Triclinic Ba2Y2Zn3Ag5 from first principles

This crystal was derived from CaYZn4 (Immm) by replacing Ca by Ba, then replacing 62.5% of the Zn by Ag in an ordered pattern.

How was it computed?
We optimised the atoms and lattice with plane-wave r2SCAN. For comparison we relaxed it with the hybrid HSE06 and PBEsol.

Computing times, on virtual CPUs of a shared AMD EPYC server
Method | k-points | One run
r2SCAN | 6×6×5 | 3.6 min on 2 CPUs
PBEsol | 6×6×5 | 2.5 min on 2 CPUs
r2SCAN+SOC | 6×6×5 | 3.7 min on 8 CPUs
HSE06 | 6×6×5 | 2.6 min on 12 CPUs
One run is the wall time to compute the 12-atom cell from scratch, at fixed geometry with those k-points, plus any analysis of its bands, orbitals and charges, which differs between methods.

HSE06 tends to make a metal's bands too wide and its moments too large, so a GGA is often nearer to measurement. The density of states is a broadened average over interpolated bands, and can be 20% or more from the value at the Fermi level itself.

Where are the atoms?
data_Ba2Y2Zn3Ag5
_symmetry_space_group_name_H-M 'P1'
_symmetry_Int_Tables_number 1
_cell_length_a 6.17
_cell_length_b 6.252
_cell_length_c 8.747
_cell_angle_alpha 106.89
_cell_angle_beta 110.58
_cell_angle_gamma 94.81
loop_
_atom_site_label
_atom_site_fract_x
_atom_site_fract_y
_atom_site_fract_z
Ba1 0.0239 0.0205 0.0005
Ba2 0.5257 0.021 0.4966
Zn1 0.7563 0.4746 0.9028
Zn2 0.2564 0.486 0.413
Ag1 0.7113 0.5826 0.6228
Ag2 0.2012 0.5749 0.1259
Zn3 0.0726 0.8386 0.5877
Ag3 0.5706 0.8466 0.0929
Ag4 0.454 0.1002 0.8688
Ag5 0.975 0.1009 0.3883
Y1 0.2261 0.4799 0.7513
Y2 0.727 0.4743 0.2493

What is known of its stability?
At 0 K, r2SCAN finds no imaginary vibration at the zone centre. Its r2SCAN energy of mixing from BaYZn4 and BaYAg4 in the Immm structure is −5 meV/atom.

What does the calculation predict?
Formation energy (eV/atom): r2SCAN gives −0.241, HSE06 gives −0.224, PBEsol gives −0.227
Volume per atom (Å³): r2SCAN gives 24.64, HSE06 gives 25.33, PBEsol gives 23.48
Bulk modulus (GPa): PBEsol gives 47
Density of states within 0.4 eV of E_F (states/eV per atom): r2SCAN gives 0.65, HSE06 gives 0.58, PBEsol gives 0.67

It has no band gap in r2SCAN. It has none in HSE06 either.